Relaxed structures: Ti4NbCN4

One point defect at a time was put into Ti4NbCN4: N vacancy (site 2 of 4); N vacancy (site 4 of 4). The perfect cell has 40 atoms. Its lattice was held, and the atoms relaxed.

A neutral N vacancy (site 2 of 4) in Ti4NbCN4 (R3m), 40-atom cell, relaxed in r2SCAN:
{"group": "R3m", "cell": {"a": 6.051, "c": 37.325}, "sites": [["C", "3a", 0, 0, 0.8011], ["C", "9b", 0.0003, 0.5001, 0.8012], ["N", "3a", 0, 0, 0.2014], ["N", "3a", 0, 0, 0.4035], ["N", "3a", 0, 0, 0.9977], ["N", "9b", 0.0014, 0.5007, 0.2015], ["N", "9b", 0.167, 0.3339, 0.9325], ["N", "9b", 0.1677, 0.3354, 0.7342], ["N", "9b", 0.1702, 0.3404, 0.3287], ["Nb", "3a", 0, 0, 0.6997], ["Nb", "9b", 0.1764, 0.3528, 0.0322], ["Ti", "3a", 0, 0, 0.1012], ["Ti", "3a", 0, 0, 0.2987], ["Ti", "3a", 0, 0, 0.501], ["Ti", "3a", 0, 0, 0.9002], ["Ti", "9b", 0.0006, 0.5003, 0.5009], ["Ti", "9b", 0.001, 0.5005, 0.1023], ["Ti", "9b", 0.0104, 0.5052, 0.8991], ["Ti", "9b", 0.1724, 0.3448, 0.6328]]}

A neutral N vacancy (site 2 of 4) in Ti4NbCN4 (R3m), 40-atom cell, relaxed in PBEsol:
{"group": "R3m", "cell": {"a": 6.013, "c": 37.018}, "sites": [["C", "3a", 0, 0, 0.3011], ["C", "9b", 0.0001, 0.5, 0.3011], ["N", "3a", 0, 0, 0.4976], ["N", "3a", 0, 0, 0.7012], ["N", "3a", 0, 0, 0.9026], ["N", "9b", 0.0016, 0.5008, 0.7014], ["N", "9b", 0.1669, 0.3338, 0.4326], ["N", "9b", 0.1677, 0.3354, 0.2345], ["N", "9b", 0.1693, 0.3386, 0.8291], ["Nb", "3a", 0, 0, 0.1996], ["Nb", "9b", 0.1731, 0.3462, 0.5322], ["Ti", "3a", 0, 0, 0.0011], ["Ti", "3a", 0, 0, 0.4003], ["Ti", "3a", 0, 0, 0.6013], ["Ti", "3a", 0, 0, 0.7984], ["Ti", "9b", 0.0003, 0.5002, 0.602], ["Ti", "9b", 0.0008, 0.5004, 0.001], ["Ti", "9b", 0.0113, 0.5057, 0.399], ["Ti", "9b", 0.1726, 0.3452, 0.1331]]}

A neutral N vacancy (site 4 of 4) in Ti4NbCN4 (R3m), 40-atom cell, relaxed in r2SCAN:
{"group": "R3m", "cell": {"a": 6.051, "c": 37.325}, "sites": [["C", "3a", 0, 0, 0.3005], ["C", "9b", 0.167, 0.3341, 0.6341], ["N", "3a", 0, 0, 0.0992], ["N", "3a", 0, 0, 0.498], ["N", "3a", 0, 0, 0.7008], ["N", "9b", 0.0003, 0.5002, 0.7011], ["N", "9b", 0.0005, 0.5003, 0.9018], ["N", "9b", 0.001, 0.5005, 0.0993], ["N", "9b", 0.1676, 0.3352, 0.8302], ["Nb", "3a", 0, 0, 0.1997], ["Nb", "9b", 0.1693, 0.3387, 0.5331], ["Ti", "3a", 0, 0, 0.3999], ["Ti", "3a", 0, 0, 0.6015], ["Ti", "3a", 0, 0, 0.7992], ["Ti", "3a", 0, 0, 0.9995], ["Ti", "9b", 0.0007, 0.5003, 0.3999], ["Ti", "9b", 0.0021, 0.5011, 0.7983], ["Ti", "9b", 0.1677, 0.3354, 0.3339], ["Ti", "9b", 0.1718, 0.3436, 0.9351]]}

A neutral N vacancy (site 4 of 4) in Ti4NbCN4 (R3m), 40-atom cell, relaxed in PBEsol:
{"group": "R3m", "cell": {"a": 6.013, "c": 37.018}, "sites": [["C", "3a", 0, 0, 0.3005], ["C", "9b", 0.1671, 0.3341, 0.6341], ["N", "3a", 0, 0, 0.0992], ["N", "3a", 0, 0, 0.4975], ["N", "3a", 0, 0, 0.7008], ["N", "9b", 0.0003, 0.5002, 0.701], ["N", "9b", 0.0008, 0.5004, 0.0993], ["N", "9b", 0.0012, 0.5006, 0.9019], ["N", "9b", 0.1669, 0.3337, 0.8306], ["Nb", "3a", 0, 0, 0.1997], ["Nb", "9b", 0.0024, 0.5012, 0.1992], ["Ti", "3a", 0, 0, 0.4], ["Ti", "3a", 0, 0, 0.6014], ["Ti", "3a", 0, 0, 0.7988], ["Ti", "3a", 0, 0, 0.9998], ["Ti", "9b", 0.0005, 0.5002, 0.3999], ["Ti", "9b", 0.003, 0.5015, 0.7984], ["Ti", "9b", 0.1676, 0.3352, 0.3341], ["Ti", "9b", 0.1718, 0.3435, 0.9351]]}
